Relaxed structures: Rb2OsBr6

Films of Rb2OsBr6 with (111) faces were cut to different thicknesses. Each has the bulk's composition, and bare surfaces. The in-plane lattice was held at the bulk's, and all atoms relaxed.

The (111) surface of Rb2OsBr6 (Fm-3m), 6.0 Å film, spin-polarized, relaxed in PBEsol:
9
Lattice="7.3068 0 0 -3.6534 6.3278 0 0 0 15.983" pbc="T T F"
Br 3.653 0.09 6.552
Br 1.905 3.119 6.552
Br 5.402 3.119 6.552
Rb 0 0 6.737
Os 3.653 2.109 7.991
Rb 0 4.219 9.246
Br 1.905 1.1 9.431
Br 5.402 1.1 9.431
Br 3.653 4.129 9.431

The (111) surface of Rb2OsBr6 (Fm-3m), 11.9 Å film, spin-polarized, relaxed in PBEsol:
18
Lattice="7.3068 0 0 -3.6534 6.3278 0 0 0 21.9489" pbc="T T F"
Br 3.653 0.081 6.553
Br 1.897 3.123 6.553
Br 5.41 3.123 6.553
Rb 0 0 6.719
Os 3.653 2.109 7.972
Br 1.909 1.102 9.422
Br 5.397 1.102 9.422
Br 3.653 4.123 9.422
Rb 0 4.219 9.448
Rb 3.653 2.109 12.501
Br 0 2.205 12.527
Br -1.744 5.225 12.527
Br 1.744 5.225 12.527
Os 0 4.219 13.977
Rb 0 0 15.23
Br -1.757 3.204 15.396
Br 1.757 3.204 15.396
Br 0 6.247 15.396

The (111) surface of Rb2OsBr6 (Fm-3m), 17.9 Å film, spin-polarized, relaxed in PBEsol:
27
Lattice="7.3068 0 0 -3.6534 6.3278 0 0 0 27.9149" pbc="T T F"
Br 3.653 0.081 6.555
Br 1.897 3.123 6.555
Br 5.41 3.123 6.555
Rb 0 0 6.719
Os 3.653 2.109 7.974
Br 1.909 1.102 9.423
Br 5.398 1.102 9.423
Br 3.653 4.123 9.423
Rb 0 4.219 9.464
Rb 3.653 2.109 12.479
Br 0 2.197 12.527
Br -1.751 5.23 12.527
Br 1.751 5.23 12.527
Os 0 4.219 13.957
Rb 0 0 15.436
Br -1.751 3.208 15.388
Br 1.751 3.208 15.388
Br 0 6.241 15.388
Br 1.744 1.007 18.492
Br 5.563 1.007 18.492
Rb 0 4.219 18.451
Br 3.653 4.314 18.492
Os 0 0 19.941
Rb 3.653 2.109 21.196
Br 0 2.028 21.36
Br -1.897 5.314 21.36
Br 1.897 5.314 21.36
